Crystal record: CuAgSb2N4 (I-4)

This crystal was modelled from CuPN2 (I-42d) by making a 1 + 1 superlattice of Cu and Ag (001) planes, then replacing P by Sb.

How was it computed?
The geometry is from r2SCAN (VASP, 520 eV cutoff) under symmetry constraints. Values from PBEsol (VASP) and the machine-learned potential MACE-MPA-0 follow a separate relaxation.

Computing times, on virtual CPUs of a shared Intel Xeon server
Method | k-points | One run
r2SCAN (VASP) | 9×9×9 | not given
r2SCAN (GPAW) | 9×9×9 | 11 min on 8 CPUs
PBEsol (VASP) | 9×9×9 | not given
MS2 (VASP) | 9×9×9 | not given
MACE-MPA-0 | n/a | under 1 s on 1 CPU
One run is the wall time to compute the 8-atom cell from scratch, at fixed geometry with those k-points, plus any analysis of its bands, orbitals and charges, which differs between methods.

Where are the atoms?
The crystal is tetragonal (I-4). Its primitive cell in fractional coordinates:
a, b, c = 4.967, 4.967, 5.833 Å; α, β, γ = 64.8°, 115.2°, 90°
N 0.6562 0.832 0.7713
N 0.832 0.1151 0.2287
N 0.1151 0.3966 0.7713
N 0.3966 0.6562 0.2287
Sb 0.75 0.75 0.5
Sb 0.5 0.5 0
Ag 0.25 0.25 0.5
Cu 0 0 0

Cu has 4 N at 2.10 Å; Ag has 4 N at 2.32 Å; Sb has 4 N at 2.02 to 2.03 Å.

What is known of its stability?
At 0 K, PBEsol finds no imaginary vibration at the zone centre. In r2SCAN it is unstable against its elements.

What does the calculation predict?
Property | Method and value
Formation energy (eV/atom) | r2SCAN gives 0.552, PBEsol gives 0.548, MACE-MPA-0 gives 0.594
Volume per atom (Å³) | r2SCAN gives 14.36, PBEsol gives 14.15, MACE-MPA-0 gives 14.82
Bulk modulus (GPa) | PBEsol gives 133, MACE-MPA-0 gives 104
Shear modulus (GPa) | PBEsol gives 31, MACE-MPA-0 gives 14
Debye temperature from elasticity (K) | PBEsol gives 297, MACE-MPA-0 gives 201
Highest TO phonon at Γ (cm⁻¹) | PBEsol gives 634, MACE-MPA-0 gives 515

It has no band gap in r2SCAN.